Relaxed structures: Ti2IrGe2

One point defect at a time was put into Ti2IrGe2: Ir vacancy; H interstitial. The perfect cell has 40 atoms. Its lattice was held, and the atoms relaxed.

Ti2IrGe2 (P4/mnc), relaxed in r2SCAN+SOC:
{"group": "P4/mnc", "cell": {"a": 6.415, "c": 7.418}, "sites": [["Ge", "8g", 0.1353, 0.3647, 0.25], ["Ir", "4e", 0, 0, 0.1976], ["Ti", "8h", 0.1567, 0.6824, 0.5]]}

A neutral Ir vacancy in Ti2IrGe2 (P4/mnc), 40-atom cell, relaxed in r2SCAN:
{"group": "I4", "cell": {"a": 9.072, "c": 14.841}, "sites": [["Ge", "8c", 0.1054, 0.2333, 0.1239], ["Ge", "8c", 0.1133, 0.2485, 0.3759], ["Ge", "8c", 0.1141, 0.2501, 0.873], ["Ge", "8c", 0.1179, 0.2496, 0.6249], ["Ir", "2a", 0, 0, 0.366], ["Ir", "2a", 0, 0, 0.6527], ["Ir", "2a", 0, 0, 0.848], ["Ir", "4b", 0, 0.5, 0.0995], ["Ir", "4b", 0, 0.5, 0.3995], ["Ti", "8c", 0.0807, 0.7396, 0.2498], ["Ti", "8c", 0.0814, 0.7568, 0.9984], ["Ti", "8c", 0.0822, 0.757, 0.5028], ["Ti", "8c", 0.0833, 0.7332, 0.7471]]}

A neutral Ir vacancy in Ti2IrGe2 (P4/mnc), 40-atom cell, relaxed in PBEsol:
{"group": "I4", "cell": {"a": 9.052, "c": 14.646}, "sites": [["Ge", "8c", 0.1053, 0.2326, 0.1239], ["Ge", "8c", 0.1134, 0.2485, 0.3762], ["Ge", "8c", 0.114, 0.2499, 0.8727], ["Ge", "8c", 0.1181, 0.2499, 0.6251], ["Ir", "2a", 0, 0, 0.3653], ["Ir", "2a", 0, 0, 0.6525], ["Ir", "2a", 0, 0, 0.8472], ["Ir", "4b", 0, 0.5, 0.0992], ["Ir", "4b", 0, 0.5, 0.4002], ["Ti", "8c", 0.0803, 0.74, 0.2503], ["Ti", "8c", 0.0812, 0.7571, 0.9979], ["Ti", "8c", 0.0824, 0.7568, 0.5029], ["Ti", "8c", 0.0834, 0.7329, 0.7471]]}

A neutral Ir vacancy in Ti2IrGe2 (P4/mnc), 40-atom cell, relaxed in r2SCAN+SOC:
{"group": "I4", "cell": {"a": 9.072, "c": 14.837}, "sites": [["Ge", "8c", 0.1054, 0.2331, 0.1239], ["Ge", "8c", 0.1133, 0.2485, 0.376], ["Ge", "8c", 0.1142, 0.25, 0.8729], ["Ge", "8c", 0.1181, 0.2496, 0.625], ["Ir", "2a", 0, 0, 0.3656], ["Ir", "2a", 0, 0, 0.6524], ["Ir", "2a", 0, 0, 0.848], ["Ir", "4b", 0, 0.5, 0.0996], ["Ir", "4b", 0, 0.5, 0.3993], ["Ti", "8c", 0.0805, 0.7396, 0.25], ["Ti", "8c", 0.0813, 0.7566, 0.9984], ["Ti", "8c", 0.0821, 0.7569, 0.5029], ["Ti", "8c", 0.0833, 0.733, 0.7471]]}

A neutral H interstitial in Ti2IrGe2 (P4/mnc), 40-atom cell, relaxed in r2SCAN:
{"group": "I4", "cell": {"a": 9.072, "c": 14.841}, "sites": [["Ge", "8c", 0.1142, 0.7501, 0.6242], ["Ge", "8c", 0.1144, 0.75, 0.8745], ["Ge", "8c", 0.115, 0.7496, 0.3741], ["Ge", "8c", 0.1161, 0.7468, 0.1234], ["H", "2a", 0, 0, 0.2233], ["Ir", "2a", 0, 0, 0.1052], ["Ir", "2a", 0, 0, 0.4021], ["Ir", "2a", 0, 0, 0.5972], ["Ir", "2a", 0, 0, 0.9039], ["Ir", "4b", 0, 0.5, 0.1511], ["Ir", "4b", 0, 0.5, 0.3473], ["Ti", "8c", 0.0798, 0.2629, 0.4987], ["Ti", "8c", 0.0803, 0.2363, 0.7495], ["Ti", "8c", 0.0805, 0.2637, 0.9992], ["Ti", "8c", 0.0806, 0.2371, 0.2491]]}

A neutral H interstitial in Ti2IrGe2 (P4/mnc), 40-atom cell, relaxed in PBEsol:
{"group": "I4", "cell": {"a": 9.052, "c": 14.646}, "sites": [["Ge", "8c", 0.1142, 0.7501, 0.6242], ["Ge", "8c", 0.1145, 0.75, 0.8745], ["Ge", "8c", 0.115, 0.7494, 0.374], ["Ge", "8c", 0.1161, 0.747, 0.1235], ["H", "2a", 0, 0, 0.2266], ["Ir", "2a", 0, 0, 0.1037], ["Ir", "2a", 0, 0, 0.4013], ["Ir", "2a", 0, 0, 0.5964], ["Ir", "2a", 0, 0, 0.9044], ["Ir", "4b", 0, 0.5, 0.1514], ["Ir", "4b", 0, 0.5, 0.347], ["Ti", "8c", 0.0798, 0.2628, 0.4987], ["Ti", "8c", 0.0801, 0.2362, 0.7494], ["Ti", "8c", 0.0803, 0.2368, 0.2489], ["Ti", "8c", 0.0804, 0.2635, 0.9993]]}

A neutral H interstitial in Ti2IrGe2 (P4/mnc), 40-atom cell, relaxed in r2SCAN+SOC:
{"group": "I4", "cell": {"a": 9.072, "c": 14.837}, "sites": [["Ge", "8c", 0.1143, 0.7501, 0.6242], ["Ge", "8c", 0.1145, 0.75, 0.8745], ["Ge", "8c", 0.115, 0.7496, 0.374], ["Ge", "8c", 0.1161, 0.7468, 0.1234], ["H", "2a", 0, 0, 0.2233], ["Ir", "2a", 0, 0, 0.1054], ["Ir", "2a", 0, 0, 0.402], ["Ir", "2a", 0, 0, 0.5974], ["Ir", "2a", 0, 0, 0.9038], ["Ir", "4b", 0, 0.5, 0.151], ["Ir", "4b", 0, 0.5, 0.3475], ["Ti", "8c", 0.0797, 0.2629, 0.4987], ["Ti", "8c", 0.0803, 0.2362, 0.7495], ["Ti", "8c", 0.0804, 0.2638, 0.9992], ["Ti", "8c", 0.0805, 0.2371, 0.249]]}
